Relaxed structures: BaSrAu2S2F2

In BaSrAu2S2F2, every F atom was replaced by H, Cl or Br. Each began in the structure of BaSrAu2S2F2, and the atoms and the lattice relaxed within its symmetry.

BaSrAu2S2F2 (P4mm), unstable to distortion according to a learned potential, relaxed in r2SCAN (VASP):
{"group": "P4mm", "cell": {"a": 4.166, "c": 9.112}, "sites": [["Au", "2c", 0, 0.5, 0.6663], ["Ba", "1a", 0, 0, 0.0122], ["F", "2c", 0, 0.5, 0.191], ["S", "1a", 0, 0, 0.4838], ["S", "1b", 0.5, 0.5, 0.8634], ["Sr", "1b", 0.5, 0.5, 0.3392]]}

BaSrAu2S2F2 (P4mm), unstable to distortion according to a learned potential, relaxed in PBEsol (GPAW):
{"group": "P4mm", "cell": {"a": 4.147, "c": 8.943}, "sites": [["Au", "2c", 0, 0.5, 0.6664], ["Ba", "1a", 0, 0, 0.0096], ["F", "2c", 0, 0.5, 0.1916], ["S", "1a", 0, 0, 0.4842], ["S", "1b", 0.5, 0.5, 0.8629], ["Sr", "1b", 0.5, 0.5, 0.3403]]}

BaSrAu2S2H2 (P4mm), unstable to distortion according to a learned potential, relaxed in PBEsol (GPAW):
{"group": "P4mm", "cell": {"a": 4.148, "c": 8.734}, "sites": [["Au", "2c", 0, 0.5, 0.6665], ["Ba", "1a", 0, 0, 0.0113], ["H", "2c", 0, 0.5, 0.1918], ["S", "1a", 0, 0, 0.4746], ["S", "1b", 0.5, 0.5, 0.8659], ["Sr", "1b", 0.5, 0.5, 0.3447]]}

BaSrAu2S2Cl2 (P4mm), unstable to distortion according to a learned potential, relaxed in PBEsol (GPAW):
{"group": "P4mm", "cell": {"a": 4.546, "c": 9.08}, "sites": [["Au", "2c", 0, 0.5, 0.6521], ["Ba", "1a", 0, 0, 0.9636], ["Cl", "2c", 0, 0.5, 0.1933], ["S", "1a", 0, 0, 0.5364], ["S", "1b", 0.5, 0.5, 0.8432], ["Sr", "1b", 0.5, 0.5, 0.379]]}

BaSrAu2S2Br2 (P4mm), unstable to distortion according to a learned potential, relaxed in PBEsol (GPAW):
{"group": "P4mm", "cell": {"a": 5.057, "c": 8.394}, "sites": [["Au", "2c", 0, 0.5, 0.666], ["Ba", "1a", 0, 0, 0.9566], ["Br", "2c", 0, 0.5, 0.1927], ["S", "1a", 0, 0, 0.5892], ["S", "1b", 0.5, 0.5, 0.7511], ["Sr", "1b", 0.5, 0.5, 0.3988]]}

BaSrAu2S2H2 (P4mm), held on the lattice of BaSrAu2S2F2, relaxed in r2SCAN (VASP):
{"group": "P4mm", "cell": {"a": 4.166, "c": 9.109}, "sites": [["Au", "2c", 0, 0.5, 0.667], ["Ba", "1a", 0, 0, 0.0119], ["H", "2c", 0, 0.5, 0.1908], ["S", "1a", 0, 0, 0.4794], ["S", "1b", 0.5, 0.5, 0.863], ["Sr", "1b", 0.5, 0.5, 0.3433]]}

BaSrAu2S2H2 (P4mm), held on the lattice of BaSrAu2S2F2, relaxed in PBEsol (GPAW):
{"group": "P4mm", "cell": {"a": 4.147, "c": 8.941}, "sites": [["Au", "2c", 0, 0.5, 0.6671], ["Ba", "1a", 0, 0, 0.0106], ["H", "2c", 0, 0.5, 0.1913], ["S", "1a", 0, 0, 0.4774], ["S", "1b", 0.5, 0.5, 0.8629], ["Sr", "1b", 0.5, 0.5, 0.3454]]}
